Relaxed structures: Mg3Sb2

One point defect at a time was put into strained Mg3Sb2: Mg vacancy (6-fold site); Sb vacancy; Sb interstitial. The perfect cell has 30 atoms. Its lattice was held, and the atoms relaxed.

Mg3Sb2 (C2/m), under -2% of biaxial strain in the (10-10) plane, relaxed in PBEsol (VASP):
{"group": "C2/m", "cell": {"a": 8.042, "b": 4.464, "c": 7.041, "beta": 90.51}, "sites": [["Mg", "2a", 0, 0, 0], ["Mg", "4i", 0.1628, 0.5, 0.6342], ["Sb", "4i", 0.1642, 0.5, 0.2223]]}

A neutral Mg vacancy (6-fold site) in Mg3Sb2 (C2/m), under -2% of biaxial strain in the (10-10) plane, 30-atom cell, spin-polarized, relaxed in PBEsol (VASP):
{"group": "C2/m", "cell": {"a": 16.154, "b": 13.392, "c": 8.042, "beta": 119.34}, "sites": [["Mg", "2d", 0, 0.5, 0.5], ["Mg", "4g", 0, 0.3359, 0], ["Mg", "4h", 0, 0.1705, 0.5], ["Mg", "4i", 0.1767, 0, 0.8479], ["Mg", "4i", 0.1864, 0.5, 0.3378], ["Mg", "8j", 0.175, 0.163, 0.3356], ["Mg", "8j", 0.186, 0.3312, 0.8454], ["Sb", "4i", 0.1082, 0, 0.4532], ["Sb", "4i", 0.1117, 0.5, 0.9381], ["Sb", "8j", 0.1057, 0.17, 0.9385], ["Sb", "8j", 0.1148, 0.336, 0.4469]]}

A neutral Sb vacancy in Mg3Sb2 (C2/m), under -2% of biaxial strain in the (10-10) plane, 30-atom cell, relaxed in PBEsol (VASP):
29
Lattice="0 -0.0358 -8.0422 -6.6961 -7.0228 3.9892 -6.6961 7.0228 -3.9892" pbc="T T T"
Mg -7.065 4.581 -9.563
Sb -6.766 5.402 -6.754
Sb -11.212 -1.646 -6.712
Sb -6.644 -1.646 -6.712
Mg -6.73 2.556 -6.744
Mg -4.095 -2.442 -5.574
Mg -8.928 -2.608 -5.316
Sb -8.928 1.547 -5.332
Sb -4.468 1.455 -5.349
Mg -4.502 4.421 -5.327
Mg -8.928 4.616 -4.954
Mg -11.16 -0.06 -3.986
Mg -6.696 -0.06 -3.986
Mg -2.232 0.115 -3.826
Mg -4.43 -4.467 -2.754
Sb -4.394 -1.621 -2.764
Mg -8.928 -4.473 -2.655
Sb -8.928 -1.607 -2.677
Mg -8.928 2.457 -2.73
Mg -4.474 2.545 -2.688
Sb -6.692 -5.567 -1.36
Mg -6.658 -2.602 -1.338
Sb -11.137 1.589 -1.325
Sb -6.719 1.589 -1.325
Sb -2.232 1.524 -1.208
Mg -13.319 0.02 -0.073
Mg -4.538 0.02 -0.073
Mg -8.928 -0.046 -0.038
Mg -6.686 -4.478 1.301

A neutral Sb interstitial in Mg3Sb2 (C2/m), under -2% of biaxial strain in the (10-10) plane, 30-atom cell, relaxed in PBEsol (VASP):
{"group": "C2/m", "cell": {"a": 16.154, "b": 13.392, "c": 8.042, "beta": 119.34}, "sites": [["Mg", "4i", 0.0663, 0, 0.9061], ["Mg", "4i", 0.0706, 0.5, 0.4181], ["Mg", "4i", 0.2498, 0.5, 0.264], ["Mg", "8j", 0.0643, 0.1624, 0.4028], ["Mg", "8j", 0.0701, 0.3211, 0.9044], ["Mg", "8j", 0.2497, 0.1659, 0.2407], ["Sb", "2b", 0, 0.5, 0], ["Sb", "4i", 0.1397, 0.5, 0.8119], ["Sb", "4i", 0.1402, 0, 0.3012], ["Sb", "8j", 0.1423, 0.1614, 0.8013], ["Sb", "8j", 0.1434, 0.3278, 0.3172]]}
